Orthorhombic NbWHf2Te8 from first principles

This crystal was built from NbWRe2Te8 (Pmm2; itself made from WTe2 by substitution) by replacing Re by Hf.

Method
VASP relaxed the cell in r2SCAN+rVV10, with PBE PAW potentials (Nb_sv, Te, Hf_pv, W_sv), a 450 eV cutoff, Gaussian smearing of 0.1 eV. A copy was also relaxed with rev-vdW-DF2 (VASP).

Computing times, on virtual CPUs of a shared AMD EPYC server
Method | k-points | One run
r2SCAN+rVV10 (VASP) | 9×2×5 | 6.8 min on 16 CPUs
rev-vdW-DF2 (VASP) | 9×2×5 | 5.2 min on 16 CPUs
MS0 (VASP) | 9×2×5 | 8.2 min on 6 CPUs
One run is the wall time to compute the 12-atom cell from scratch, at fixed geometry with those k-points, plus any analysis of its bands, orbitals and charges, which differs between methods.

The density of states is a broadened average over interpolated bands, and can be 20% or more from the value at the Fermi level itself.

Structure
Orthorhombic, Pmm2 (No. 25), with a = 3.771 Å, b = 13.954 Å, c = 6.526 Å
Nb 1a (0, 0, 0.177)
Te 2h (1/2, 0.3665, 0.667), 2g (0, 0.1221, 0.828), 2g (0, 0.3665, 0.167), 2h (1/2, 0.1287, 0.337)
W 1c (1/2, 0, 0.656)
Hf 1b (0, 1/2, 0.834), 1d (1/2, 1/2, 0.334)

Properties
Formation energy (eV/atom): r2SCAN+rVV10 gives −0.528, rev-vdW-DF2 gives −0.430
Volume per atom (Å³): r2SCAN+rVV10 gives 28.61, rev-vdW-DF2 gives 27.97
Density of states within 0.4 eV of E_F (states/eV per atom): r2SCAN+rVV10 gives 0.43, rev-vdW-DF2 gives 0.56

It has no band gap in r2SCAN+rVV10, and the states at the Fermi level are mainly W d, Nb d and Te p.